Relaxed structures: FeRh2S4

In FeRh2S4, one S atom in 16 was replaced by Cl or Br. All runs used one cell of 28 atoms, in which the atoms and the lattice relaxed.

Cl substituting for S in FeRh2S4 (I41/amd), 1 in 16, spin-polarized, relaxed in PBEsol (doubtful):
28
Lattice="-4.7805 -4.7799 -0.0142 -4.7633 4.7627 0 -0.0142 -0.0143 -9.5353" pbc="T T T"
S -5.957 -3.623 -8.376
S -8.387 -1.194 -8.376
Rh -3.563 -3.563 -8.341
S -3.594 -1.22 -8.336
S -5.984 1.168 -8.336
Rh -1.217 -1.217 -8.235
Fe -7.169 -2.406 -7.155
S -3.593 -3.592 -5.981
S -5.955 -1.192 -5.958
Rh -3.567 -1.23 -5.985
S -1.208 -1.207 -5.954
Rh -5.993 1.196 -5.985
S -3.612 1.152 -5.949
Fe -0.008 -0.008 -4.748
Rh -5.995 -1.231 -3.565
S -3.643 -1.192 -3.635
S -5.955 1.12 -3.635
Rh -3.58 1.183 -3.553
S -1.218 1.2 -3.577
S -3.563 3.545 -3.577
Fe -2.436 -2.436 -2.435
S -3.644 -3.643 -1.188
Rh -5.986 -3.47 -1.216
Rh -8.234 -1.223 -1.216
S -5.95 -1.186 -1.203
Cl -1.203 -1.203 -1.2
S -3.568 1.195 -1.217
Fe -4.752 0.012 -0.007

Br substituting for S in FeRh2S4 (I41/amd), 1 in 16, spin-polarized, relaxed in PBEsol (doubtful):
28
Lattice="-4.7983 -4.7994 -0.0198 -4.7769 4.778 0 -0.0197 -0.0197 -9.5544" pbc="T T T"
Fe -4.775 0.001 -9.553
S -5.977 -3.653 -8.394
Rh -3.581 -3.582 -8.362
S -8.428 -1.2 -8.394
S -3.617 -1.235 -8.351
S -6.011 1.161 -8.351
Rh -1.241 -1.241 -8.208
Fe -7.191 -2.415 -7.17
S -3.602 -3.602 -5.995
S -5.964 -1.186 -5.971
Rh -3.569 -1.238 -6.007
S -3.63 1.147 -5.963
Rh -6.015 1.208 -6.007
S -1.207 -1.207 -5.928
Fe -4.798 -4.8 -4.766
S -3.67 -1.195 -3.66
S -5.973 1.107 -3.659
Rh -6.019 -1.242 -3.574
Rh -3.593 1.185 -3.563
S -1.227 1.212 -3.588
S -3.566 3.55 -3.587
Fe -2.509 -2.508 -2.504
S -3.674 -3.675 -1.193
Rh -6.022 -3.451 -1.231
Rh -8.227 -1.246 -1.231
S -5.941 -1.165 -1.207
Br -1.22 -1.22 -1.213
S -3.58 1.197 -1.227
